Relaxed structures: Sn5Ge3O8

Hydrostatic pressure was applied to Sn5Ge3O8. The atoms and the lattice relaxed at each pressure.

Sn5Ge3O8 (Cm), unstable to distortion according to a learned potential, relaxed in rev-vdW-DF2 (VASP):
{"group": "Cm", "cell": {"a": 4.98, "b": 4.61, "c": 23.509, "beta": 90.08}, "sites": [["Ge", "2a", 0.0703, 0.5, 0.1386], ["Ge", "2a", 0.4126, 0.5, 0.2419], ["Ge", "2a", 0.4655, 0, 0.8925], ["O", "2a", 0.005, 0, 0.4056], ["O", "2a", 0.0265, 0.5, 0.2204], ["O", "2a", 0.0305, 0.5, 0.9753], ["O", "2a", 0.0855, 0, 0.9128], ["O", "2a", 0.4553, 0.5, 0.1596], ["O", "2a", 0.4591, 0.5, 0.6645], ["O", "2a", 0.4702, 0, 0.4698], ["O", "2a", 0.4946, 0, 0.7287], ["Sn", "2a", 0.032, 0.5, 0.6373], ["Sn", "2a", 0.0424, 0, 0.4976], ["Sn", "2a", 0.0953, 0, 0.0036], ["Sn", "2a", 0.423, 0.5, 0.7565], ["Sn", "2a", 0.4321, 0, 0.3784]]}

Sn5Ge3O8 (Cm), unstable to distortion according to a learned potential, relaxed in r2SCAN+rVV10 (VASP):
{"group": "Cm", "cell": {"a": 4.953, "b": 4.52, "c": 23.432, "beta": 90.17}, "sites": [["Ge", "2a", 0.078, 0.5, 0.1385], ["Ge", "2a", 0.4113, 0.5, 0.2425], ["Ge", "2a", 0.4569, 0, 0.8922], ["O", "2a", 0.0001, 0.5, 0.7278], ["O", "2a", 0.0037, 0, 0.4064], ["O", "2a", 0.0239, 0.5, 0.9745], ["O", "2a", 0.0304, 0.5, 0.2198], ["O", "2a", 0.0805, 0, 0.9136], ["O", "2a", 0.4583, 0.5, 0.1607], ["O", "2a", 0.4602, 0.5, 0.665], ["O", "2a", 0.4657, 0, 0.4691], ["Sn", "2a", 0.0406, 0.5, 0.6371], ["Sn", "2a", 0.0468, 0, 0.4976], ["Sn", "2a", 0.1009, 0, 0.0036], ["Sn", "2a", 0.4201, 0.5, 0.7562], ["Sn", "2a", 0.4226, 0, 0.3784]]}

Sn5Ge3O8 (Cm), at 0.5 GPa, relaxed in rev-vdW-DF2 (VASP):
{"group": "Cm", "cell": {"a": 4.939, "b": 4.607, "c": 23.249, "beta": 90.22}, "sites": [["Ge", "2a", 0.0664, 0.5, 0.1381], ["Ge", "2a", 0.4124, 0.5, 0.2427], ["Ge", "2a", 0.4706, 0, 0.8919], ["O", "2a", 0.0227, 0.5, 0.2208], ["O", "2a", 0.0375, 0.5, 0.9756], ["O", "2a", 0.0878, 0, 0.9125], ["O", "2a", 0.4549, 0.5, 0.1594], ["O", "2a", 0.4651, 0.5, 0.6642], ["O", "2a", 0.466, 0, 0.47], ["O", "2a", 0.4963, 0.5, 0.4051], ["O", "2a", 0.4978, 0, 0.729], ["Sn", "2a", 0.0332, 0.5, 0.6366], ["Sn", "2a", 0.0346, 0, 0.4982], ["Sn", "2a", 0.0964, 0, 0.0043], ["Sn", "2a", 0.4274, 0, 0.3776], ["Sn", "2a", 0.4309, 0.5, 0.7572]]}

Sn5Ge3O8 (Cm), at 0.5 GPa, relaxed in r2SCAN+rVV10 (VASP):
{"group": "Cm", "cell": {"a": 4.92, "b": 4.516, "c": 23.224, "beta": 90.26}, "sites": [["Ge", "2a", 0.0799, 0.5, 0.138], ["Ge", "2a", 0.4158, 0.5, 0.243], ["Ge", "2a", 0.4562, 0, 0.8919], ["O", "2a", 0.0025, 0.5, 0.7281], ["O", "2a", 0.0245, 0.5, 0.9749], ["O", "2a", 0.0323, 0.5, 0.2201], ["O", "2a", 0.0776, 0, 0.9136], ["O", "2a", 0.4621, 0, 0.469], ["O", "2a", 0.4629, 0.5, 0.1605], ["O", "2a", 0.465, 0.5, 0.6648], ["O", "2a", 0.4966, 0.5, 0.4058], ["Sn", "2a", 0.0405, 0, 0.4979], ["Sn", "2a", 0.0421, 0.5, 0.6366], ["Sn", "2a", 0.0979, 0, 0.0044], ["Sn", "2a", 0.4184, 0, 0.3776], ["Sn", "2a", 0.4257, 0.5, 0.7569]]}

Sn5Ge3O8 (Cm), at 0.5 GPa, relaxed in LDA (SIESTA):
{"group": "Cm", "cell": {"a": 4.689, "b": 4.591, "c": 22.745, "beta": 90.25}, "sites": [["Ge", "2a", 0.0481, 0.5, 0.1368], ["Ge", "2a", 0.4301, 0.5, 0.2435], ["Ge", "2a", 0.494, 0, 0.8911], ["O", "2a", 0.0078, 0.5, 0.2216], ["O", "2a", 0.0709, 0.5, 0.9764], ["O", "2a", 0.0886, 0, 0.9125], ["O", "2a", 0.4689, 0.5, 0.1582], ["O", "2a", 0.481, 0, 0.4699], ["O", "2a", 0.4813, 0.5, 0.6641], ["O", "2a", 0.4843, 0.5, 0.4033], ["O", "2a", 0.4873, 0, 0.7307], ["Sn", "2a", 0.0328, 0, 0.0059], ["Sn", "2a", 0.4643, 0, 0.3753], ["Sn", "2a", 0.4732, 0.5, 0.7593], ["Sn", "2a", 0.4925, 0.5, 0.4985], ["Sn", "2a", 0.4948, 0, 0.6361]]}

Sn5Ge3O8 (Cm), at 1 GPa, relaxed in rev-vdW-DF2 (VASP):
{"group": "Cm", "cell": {"a": 4.899, "b": 4.605, "c": 23.043, "beta": 90.17}, "sites": [["Ge", "2a", 0.0653, 0.5, 0.1376], ["Ge", "2a", 0.4135, 0.5, 0.2432], ["Ge", "2a", 0.4742, 0, 0.8916], ["O", "2a", 0.0206, 0.5, 0.2209], ["O", "2a", 0.0419, 0.5, 0.9759], ["O", "2a", 0.0883, 0, 0.9123], ["O", "2a", 0.457, 0.5, 0.1591], ["O", "2a", 0.4649, 0.5, 0.664], ["O", "2a", 0.4683, 0, 0.47], ["O", "2a", 0.494, 0, 0.7293], ["O", "2a", 0.4954, 0.5, 0.4047], ["Sn", "2a", 0.0289, 0.5, 0.6361], ["Sn", "2a", 0.0322, 0, 0.4986], ["Sn", "2a", 0.0931, 0, 0.005], ["Sn", "2a", 0.4308, 0, 0.3769], ["Sn", "2a", 0.4316, 0.5, 0.7579]]}

Sn5Ge3O8 (Cm), at 1 GPa, relaxed in r2SCAN+rVV10 (VASP):
{"group": "Cm", "cell": {"a": 4.892, "b": 4.51, "c": 23.043, "beta": 90.34}, "sites": [["Ge", "2a", 0.0813, 0.5, 0.1375], ["Ge", "2a", 0.4194, 0.5, 0.2434], ["Ge", "2a", 0.4562, 0, 0.8915], ["O", "2a", 0.0013, 0.5, 0.7284], ["O", "2a", 0.0256, 0.5, 0.9752], ["O", "2a", 0.0337, 0.5, 0.2201], ["O", "2a", 0.0757, 0, 0.9135], ["O", "2a", 0.4616, 0, 0.4691], ["O", "2a", 0.4659, 0.5, 0.6648], ["O", "2a", 0.4667, 0.5, 0.1602], ["O", "2a", 0.4934, 0.5, 0.4055], ["Sn", "2a", 0.0377, 0, 0.4983], ["Sn", "2a", 0.0402, 0.5, 0.6362], ["Sn", "2a", 0.0965, 0, 0.005], ["Sn", "2a", 0.4176, 0, 0.3769], ["Sn", "2a", 0.4272, 0.5, 0.7575]]}

Sn5Ge3O8 (Cm), at 1.5 GPa, relaxed in rev-vdW-DF2 (VASP):
{"group": "Cm", "cell": {"a": 4.861, "b": 4.604, "c": 22.863, "beta": 90.19}, "sites": [["Ge", "2a", 0.0648, 0.5, 0.1372], ["Ge", "2a", 0.4156, 0.5, 0.2437], ["Ge", "2a", 0.4773, 0, 0.8911], ["O", "2a", 0.0195, 0.5, 0.2212], ["O", "2a", 0.0465, 0.5, 0.9759], ["O", "2a", 0.0885, 0, 0.912], ["O", "2a", 0.4596, 0.5, 0.159], ["O", "2a", 0.465, 0.5, 0.6638], ["O", "2a", 0.4701, 0, 0.4702], ["O", "2a", 0.4909, 0, 0.7296], ["O", "2a", 0.4939, 0.5, 0.4044], ["Sn", "2a", 0.0244, 0.5, 0.6357], ["Sn", "2a", 0.0294, 0, 0.4991], ["Sn", "2a", 0.0877, 0, 0.0053], ["Sn", "2a", 0.4332, 0.5, 0.7585], ["Sn", "2a", 0.4336, 0, 0.3763]]}

Sn5Ge3O8 (Cm), at 1.5 GPa, relaxed in r2SCAN+rVV10 (VASP):
{"group": "Cm", "cell": {"a": 4.865, "b": 4.506, "c": 22.883, "beta": 90.27}, "sites": [["Ge", "2a", 0.0777, 0.5, 0.1371], ["Ge", "2a", 0.4169, 0.5, 0.2439], ["Ge", "2a", 0.46, 0, 0.8911], ["O", "2a", 0.0289, 0.5, 0.2203], ["O", "2a", 0.0295, 0.5, 0.9753], ["O", "2a", 0.0774, 0, 0.9132], ["O", "2a", 0.4643, 0, 0.4693], ["O", "2a", 0.465, 0.5, 0.16], ["O", "2a", 0.4663, 0.5, 0.6646], ["O", "2a", 0.4941, 0.5, 0.4053], ["O", "2a", 0.4991, 0, 0.7286], ["Sn", "2a", 0.0375, 0, 0.4988], ["Sn", "2a", 0.0381, 0.5, 0.6358], ["Sn", "2a", 0.0967, 0, 0.0054], ["Sn", "2a", 0.421, 0, 0.3765], ["Sn", "2a", 0.4276, 0.5, 0.758]]}
